Relaxed structures: MgY2Se4

The amount of Hf in MgY2Se4 was varied, by putting it in place of one Y atom in cells of 28 and 14 atoms. In each cell the atoms and the lattice relaxed.

Hf substituting for Y in MgY2Se4 (Fd-3m), 12.5% Hf, relaxed in PBE (VASP):
{"group": "P2/m", "cell": {"a": 8.2, "b": 8.234, "c": 11.586, "beta": 90.25}, "sites": [["Hf", "1h", 0.5, 0.5, 0.5], ["Mg", "2m", 0.2523, 0, 0.6254], ["Mg", "2n", 0.2479, 0.5, 0.8743], ["Se", "2m", 0.0108, 0, 0.2497], ["Se", "2m", 0.4909, 0, 0.2463], ["Se", "2n", 0.0108, 0.5, 0.2551], ["Se", "2n", 0.499, 0.5, 0.266], ["Se", "4o", 0.2506, 0.243, 0.0052], ["Se", "4o", 0.2633, 0.2673, 0.5001], ["Y", "1a", 0, 0, 0], ["Y", "1d", 0.5, 0, 0], ["Y", "1f", 0, 0.5, 0.5], ["Y", "4o", 0.2524, 0.2511, 0.2521]]}

Hf substituting for Y in MgY2Se4 (Fd-3m), 25% Hf, spin-polarized, relaxed in PBE (VASP):
{"group": "R-3m", "cell": {"a": 8.197, "c": 19.799}, "sites": [["Hf", "3a", 0, 0, 0], ["Mg", "6c", 0, 0, 0.374], ["Se", "6c", 0, 0, 0.2451], ["Se", "18h", 0.0192, 0.5096, 0.7464], ["Y", "9d", 0, 0.5, 0.5]]}
